Magnetic moments of Mo2Co21B6 (Fm-3m)

The starting structure is Materials Project mp-542728.

Method
VASP relaxed the atoms and the lattice in PBE, with PBE PAW potentials (B, Co, Mo_pv), a 520 eV cutoff, Gaussian smearing of 0.1 eV and 5×5×5 k-points along the computed cell's own vectors. The spins are collinear and spin–orbit coupling is left out, so no moment has an orbital part. An atom's moment is the part within a sphere round it, so the atoms' moments needn't add up to the cell's. In a test, such moments on V to Ni lay typically 0.2 to 0.4 μB from measured ordered moments.

Computing times, on virtual CPUs of a shared Intel Xeon server
Method | k-points | Work | Runs | Total CPU time
PBE (VASP) | 5×5×5 | 1 cell of 29 atoms, relaxed | 2 | 62 min
A total includes any relaxation, mostly from another method's geometry, and further runs for band edges, spin states, other properties or references, whose cells and meshes can differ.

The PBE formation energy is against the pure elements, each relaxed by the same method, and has no fitted corrections. In a test on known compounds, such values lay typically 0.05 eV per atom from measured enthalpies, and over 0.18 in one case of ten. It doesn't show whether the crystal is stable against other compounds.

Structure
The crystal is cubic (Fm-3m). Its 29-atom cell in extended XYZ format, in Å:
29
Lattice="0 5.221 5.221 5.221 0 5.221 5.221 5.221 0" pbc="T T T"
B 5.221 5.221 7.578
B 5.221 2.864 5.221
B 2.864 5.221 5.221
B 5.221 5.221 2.864
B 5.221 7.578 5.221
B 7.578 5.221 5.221
Co 0 0 0
Co 3.987 3.987 6.455
Co 3.987 6.455 3.987
Co 6.455 3.987 3.987
Co 6.455 6.455 6.455
Co 6.455 6.455 3.987
Co 6.455 3.987 6.455
Co 3.987 6.455 6.455
Co 3.987 3.987 3.987
Co 1.769 1.769 0
Co 1.769 5.221 3.452
Co 5.221 1.769 3.452
Co 1.769 3.452 5.221
Co 1.769 0 1.769
Co 5.221 3.452 1.769
Co 3.452 1.769 5.221
Co 3.452 5.221 1.769
Co 0 1.769 1.769
Co 3.452 3.452 0
Co 3.452 0 3.452
Co 0 3.452 3.452
Mo 7.831 7.831 7.831
Mo 2.61 2.61 2.61

Spin moments in μB, in the same order of atoms:
PBE: −0.05 −0.05 −0.05 −0.05 −0.05 −0.05 1.62 0.41 0.41 0.41 0.41 0.41 0.41 0.41 0.41 1.22 1.22 1.22 1.22 1.22 1.22 1.22 1.22 1.22 1.22 1.22 1.22 −0.22 −0.22

Results
Property | Method and value
Net spin moment of the 29-atom cell | PBE gives 18.50 μB
Formation energy | PBE gives −0.216 eV/atom
Volume | PBE gives 9.81 Å³ per atom

In PBE the state given has parallel spins, and no gap or one of under 0.1 eV. Its spins started with sizes of 2.5 μB on Co. The crystal was relaxed from a start with parallel spins. No other order was tried, so the true one is left open. The relaxation kept the symmetry of the atoms and their starting spins. Any distortions of under 0.02 Å were then averaged out.